MnZn4 (Im-3m)

MnZn4 was modelled from MnGa4 (Im-3m) by replacing Ga by Zn.

Quantum ESPRESSO relaxed the cell in PBEsol, with GBRV 1.5 ultrasoft PBEsol pseudopotentials, cutoffs of 50 Ry for the orbitals and 400 Ry for the density, and Gaussian smearing of 0.1 eV. A copy was also relaxed with the machine-learned potential SevenNet-0 and r2SCAN (GPAW).

Computing times, on virtual CPUs of a shared server
Method | k-points | One run
PBEsol (Quantum ESPRESSO) | 5×5×5 | 1.8 min on 8 CPUs
r2SCAN (GPAW) | 5×5×5 | not given
SevenNet-0 | n/a | under 1 s on 1 CPU
One run is the wall time to compute the 10-atom cell from scratch, at fixed geometry with those k-points, plus any analysis of its bands, orbitals and charges, which differs between methods.

The density of states is a broadened average over interpolated bands, and can be 20% or more from the value at the Fermi level itself. The orbitals' densities at the program's own Fermi level add up to more than the PBEsol density of states. Two such values in three are over 10% too low, and some by half. The formation energy's elemental references include antiferromagnetic fcc Mn. Bulk MnZn4 was computed with one antiparallel order, which can lower its symmetry. At its relaxed geometry under PBEsol, the parallel order ends about 35 meV per magnetic atom lower, so the moment, gap and stability given are not the ground state's.

The crystal is cubic (Im-3m). Its 10-atom cell in POSCAR format:
MnZn4
1.0
5.6302 0 0
0 5.6302 0
0 0 5.6302
Mn Zn
2 8
Direct
0 0 0
0.5 0.5 0.5
0.25 0.25 0.75
0.25 0.75 0.25
0.75 0.25 0.25
0.25 0.25 0.25
0.75 0.75 0.25
0.75 0.25 0.75
0.25 0.75 0.75
0.75 0.75 0.75

Formation energy (eV/atom): PBEsol gives 0.394, SevenNet-0 gives 0.139
Volume per atom (Å³): PBEsol gives 17.85, SevenNet-0 gives 17.31, r2SCAN gives 18.90
Bulk modulus (GPa): SevenNet-0 gives 83
Density of states within 0.4 eV of E_F (states/eV per atom): PBEsol gives 0.75, r2SCAN gives 0.66

It has no band gap in PBEsol, and the states at the Fermi level are mainly Mn d and Zn p.

At 0 K, SevenNet-0 finds a vibration that is very soft or unstable. In PBEsol it is unstable against its elements.